Relaxed structures: SnSi2O6

In SnSi2O6, every Si atom was replaced by C or Ge. Each began in the structure of SnSi2O6, and the atoms and the lattice relaxed within its symmetry.

SnGe2O6 (C2), held on the lattice of SnSi2O6, relaxed in PBEsol (VASP):
{"group": "C2", "cell": {"a": 9.198, "b": 4.871, "c": 5.687, "beta": 90.73}, "sites": [["Ge", "4c", 0.222, 0.2204, 0.161], ["O", "4c", 0.0483, 0.3253, 0.2382], ["O", "4c", 0.1562, 0.8065, 0.6104], ["O", "4c", 0.2176, 0.8645, 0.1062], ["Sn", "2b", 0, 0.5666, 0.5]]}
